Relaxed structures: Cs3K2AgSb2

Films of Cs3K2AgSb2 were cut with (10-10) or (11-20) faces. Each has the bulk's composition, and bare surfaces. Indices refer to the conventional cell of the ordered crystal (R-3m). The in-plane lattice was held at the bulk's, and all atoms relaxed.

The (10-10) surface of Cs3K2AgSb2 (R-3m), 8.9 Å film, relaxed in r2SCAN:
40
Lattice="29.5414 0 0 0 6.267 0 0 0 20.127" pbc="T T F"
Cs 25.583 3.134 3.222
Cs 20.843 3.134 4.119
Ag 23.89 0 5.431
Sb 26.583 0 5.386
K 0.851 0 5.851
K 5.307 3.134 5.961
K 28.123 3.134 6.061
Cs 14.348 3.134 6.187
Sb 21.344 0 6.293
Sb 1.905 3.134 6.831
K 17.997 0 6.937
Cs 24.214 3.134 7.211
K 20.555 3.134 8.184
Ag 3.833 3.134 8.646
Sb 17.048 3.134 8.642
Cs 12.821 0 9.273
Sb 6.425 3.134 9.299
Cs 8.368 0 9.591
Cs 25.467 0 9.753
Cs 0 3.134 10.063
Ag 14.771 3.134 10.063
Cs 4.074 0 10.374
Cs 21.174 0 10.536
Sb 23.116 3.134 10.828
Cs 16.721 0 10.854
Sb 12.494 3.134 11.485
Ag 25.709 3.134 11.481
K 8.986 3.134 11.943
Cs 5.328 3.134 12.916
K 11.544 0 13.19
Sb 27.637 3.134 13.296
Sb 8.198 0 13.834
Cs 15.194 3.134 13.94
K 1.418 3.134 14.066
K 24.235 3.134 14.166
K 28.69 0 14.276
Sb 2.958 0 14.741
Ag 5.651 0 14.696
Cs 8.699 3.134 16.008
Cs 3.959 3.134 16.905

The (10-10) surface of Cs3K2AgSb2 (R-3m), 8.9 Å film, relaxed in PBEsol:
40
Lattice="29.1302 0 0 0 6.1725 0 0 0 20.127" pbc="T T F"
Cs 25.276 3.086 3.217
Cs 20.571 3.086 4.193
Sb 26.201 0 5.348
Ag 23.541 0 5.417
K 0.85 0 5.886
K 5.217 3.086 6.088
K 27.698 3.086 6.123
Sb 21.049 0 6.347
Cs 14.175 3.086 6.266
K 17.733 0 6.946
Sb 1.855 3.086 6.876
Cs 23.87 3.086 7.159
K 20.271 3.086 8.196
Ag 3.706 3.086 8.739
Sb 16.824 3.086 8.667
Cs 12.615 0 9.301
Sb 6.269 3.086 9.407
Cs 8.185 0 9.609
Cs 25.095 0 9.625
Cs 0 3.086 10.063
Ag 14.565 3.086 10.063
Cs 4.035 0 10.502
Cs 20.946 0 10.518
Sb 22.861 3.086 10.72
Cs 16.515 0 10.826
Ag 25.425 3.086 11.388
Sb 12.306 3.086 11.46
K 8.859 3.086 11.931
Cs 5.26 3.086 12.968
K 11.397 0 13.181
Sb 27.275 3.086 13.251
Sb 8.081 0 13.78
Cs 14.955 3.086 13.861
K 1.432 3.086 14.004
K 23.913 3.086 14.039
K 28.28 0 14.241
Ag 5.589 0 14.71
Sb 2.929 0 14.779
Cs 8.559 3.086 15.934
Cs 3.854 3.086 16.91

The (11-20) surface of Cs3K2AgSb2 (R-3m), 9.3 Å film, relaxed in r2SCAN:
24
Lattice="10.4909 -0.0045 0 -3.7395 10.1904 0 0 0 19.1721" pbc="T T F"
K 0.622 1.8 6.278
Cs 4.808 3.368 6.288
Cs 1.943 6.818 6.288
K 6.13 8.386 6.278
Ag 5.245 -0.002 6.417
Sb 7.744 0.994 6.62
Sb -0.993 9.192 6.62
Cs -1.87 5.095 6.7
Cs 0 0 9.586
Cs 3.807 1.369 9.586
K 7.875 2.851 9.586
Sb 0.851 4.175 9.586
Ag 3.376 5.093 9.586
Sb 5.901 6.011 9.586
K -1.124 7.335 9.586
Cs 2.944 8.817 9.586
Cs -1.87 5.095 12.472
Sb 7.744 0.994 12.552
Sb -0.993 9.192 12.552
Ag 5.245 -0.002 12.755
K 0.622 1.8 12.894
Cs 4.808 3.368 12.884
Cs 1.943 6.818 12.884
K 6.13 8.386 12.894

The (11-20) surface of Cs3K2AgSb2 (R-3m), 9.3 Å film, relaxed in PBEsol:
24
Lattice="10.3434 -0.0004 0 -3.6831 10.0367 0 0 0 19.1721" pbc="T T F"
K 0.639 1.78 6.294
K 6.021 8.256 6.294
Cs 4.761 3.341 6.369
Cs 1.899 6.696 6.369
Ag 5.172 0 6.454
Sb 7.64 1.003 6.658
Cs -1.842 5.018 6.734
Sb -0.98 9.033 6.658
Cs 0 0 9.586
Cs 3.719 1.32 9.586
K 7.74 2.814 9.586
Sb 0.833 4.095 9.586
Ag 3.33 5.018 9.586
Sb 5.828 5.941 9.586
K -1.08 7.222 9.586
Cs 2.941 8.717 9.586
Cs -1.842 5.018 12.438
Sb 7.64 1.003 12.514
Sb -0.98 9.033 12.514
Ag 5.172 0 12.718
Cs 4.761 3.341 12.803
Cs 1.899 6.696 12.803
K 0.639 1.78 12.878
K 6.021 8.256 12.878
